Relaxed structures: Sn2WMoS8

In Sn2WMoS8, one Sn atom in 4 (site 1 of 2) was replaced by Al, Ga or Sb. All runs used one cell of 24 atoms, in which the atoms and the lattice relaxed.

Al substituting for Sn (site 1 of 2) in Sn2WMoS8 (Pmm2), 1 in 4, relaxed in rVV10:
24
Lattice="0 0 -6.7875 -0.1273 6.3393 3.3938 11.9979 -0.2484 0" pbc="T T T"
S 10.417 0.596 -5.094
S 1.591 0.911 -5.094
Al 5.564 1.244 -5.094
S 7.263 1.738 -3.483
S 4.188 2.364 -3.457
Sn -0.02 2.189 -3.399
W 6.102 3.983 -3.413
S 10.417 4.211 -3.4
S 1.486 4.524 -3.393
S 10.432 0.597 -1.7
S 1.605 0.916 -1.7
Sn 5.526 1.068 -1.7
S 7.644 4.517 -1.7
S 4.703 5.266 -1.7
Mo -0.068 5.389 -1.7
Sn -0.02 2.189 -0.001
W 6.102 3.983 0.012
S 10.417 4.211 -0.001
S 1.486 4.524 -0.007
S 7.263 1.738 0.083
S 4.188 2.364 0.057
S 7.612 4.634 1.694
S 4.548 5.009 1.694
Mo -0.059 5.389 1.694

Ga substituting for Sn (site 1 of 2) in Sn2WMoS8 (Pmm2), 1 in 4, relaxed in rVV10:
24
Lattice="0 0 -6.8177 0.1258 6.3739 3.4088 11.9374 0.2424 0" pbc="T T T"
S 1.558 0.844 -5.098
S 10.325 1.159 -5.098
Ga 6.395 1.411 -5.098
S 4.664 2.065 -3.45
Sn 11.94 2.441 -3.395
S 7.753 2.656 -3.425
W 5.853 4.258 -3.393
S 1.553 4.491 -3.395
S 10.436 4.802 -3.39
S 1.547 0.844 -1.689
S 10.316 1.161 -1.689
Sn 6.409 1.31 -1.689
S 4.329 4.855 -1.689
S 7.299 5.469 -1.689
Mo 11.981 5.669 -1.689
Sn 11.94 2.441 0.017
S 7.753 2.656 0.047
W 5.853 4.258 0.015
S 1.553 4.491 0.017
S 10.436 4.802 0.013
S 4.664 2.065 0.072
S 4.357 4.912 1.72
S 7.405 5.267 1.72
Mo 11.974 5.668 1.72

Sb substituting for Sn (site 1 of 2) in Sn2WMoS8 (Pmm2), 1 in 4, relaxed in rVV10:
{"group": "Amm2", "cell": {"a": 11.802, "b": 6.862, "c": 12.909}, "sites": [["Mo", "2a", 0, 0, 0.1732], ["Mo", "2a", 0, 0, 0.6733], ["S", "4c", 0.1341, 0, 0.3151], ["S", "4c", 0.1342, 0, 0.8153], ["S", "4c", 0.3711, 0, 0.6468], ["S", "4c", 0.3715, 0, 0.1455], ["S", "8f", 0.1286, 0.2499, 0.6029], ["S", "8f", 0.3651, 0.249, 0.4368], ["Sb", "2b", 0.5, 0, 0.3316], ["Sn", "2b", 0.5, 0, 0.8283], ["Sn", "4d", 0, 0.25, 0.9188], ["W", "4e", 0.5, 0.2496, 0.576]]}
